Relaxed structures: BaTiO3

In BaTiO3, one Ti atom in 6 was replaced by V or Sb. All runs used one cell of 30 atoms, in which the atoms and the lattice relaxed.

V substituting for Ti in BaTiO3 (Amm2), 1 in 6, spin-polarized, relaxed in PBEsol (VASP):
30
Lattice="-3.9662 0.0364 5.6596 -3.9662 -0.0364 -5.6596 0 -8.4603 2.7756" pbc="T T T"
Ba -3.964 -8.485 -2.882
O -3.976 -5.686 -2.924
O -3.951 -0.035 -2.872
Ba -3.96 -2.821 -2.84
O -5.949 -1.428 -1.468
O -1.983 -1.412 -1.497
O -3.969 -2.834 -0.056
Ti -5.949 -8.452 -0.001
V -1.983 -8.441 0.003
Ba -3.966 -5.642 -0.029
Ti -1.983 -2.787 0.035
Ti -5.949 -2.774 0.059
O -1.983 -7.157 1.222
O -5.949 -7.093 1.291
O -5.949 -4.223 1.338
O -1.983 -4.236 1.326
O -1.983 -1.437 1.333
O -5.949 -1.413 1.358
O -3.956 -5.649 2.736
Ba -3.968 -8.449 2.778
Ba -3.972 -2.785 2.82
O -3.981 0.002 2.788
Ti -5.949 -5.612 2.858
Ti -1.983 -5.566 2.884
O -5.949 -7.052 4.148
O -1.983 -7.037 4.122
O -5.949 -4.255 4.145
O -1.983 -4.245 4.156
Ba -3.966 -5.606 5.631
O -3.963 -2.797 5.603

Sb substituting for Ti in BaTiO3 (Amm2), 1 in 6, relaxed in PBEsol (VASP):
30
Lattice="-4.0001 -0.0029 5.6768 -4.0001 0.0029 -5.6768 0 -8.5103 2.8427" pbc="T T T"
O -4.007 -5.673 -2.861
Ba -4.004 -2.862 -2.857
O -4.01 -0.002 -2.865
O -2 -1.404 -1.461
O -6 -1.42 -1.449
Ti -6 -2.844 -0.081
Ti -6 -8.49 0.011
Ba -4.003 -5.639 -0.016
O -4.008 -2.838 -0.025
Ba -3.999 0.001 -0.019
Ti -2 -2.863 0.058
O -6 -7.113 1.38
O -2 -7.096 1.388
O -6 -4.268 1.4
O -2 -4.24 1.388
O -6 -1.414 1.404
O -2 -1.43 1.387
O -3.993 -5.676 2.816
Ti -6 -5.6 2.789
Ba -3.996 -2.865 2.82
Sb -6 -0.003 2.813
O -3.991 -0.005 2.812
Ti -2 -5.679 2.878
O -6 -7.112 4.25
O -2 -7.089 4.24
O -6 -4.273 4.219
O -2 -4.258 4.235
Ba -3.997 -5.642 5.661
O -3.992 -2.841 5.651
Ba -4.002 -0.002 5.658
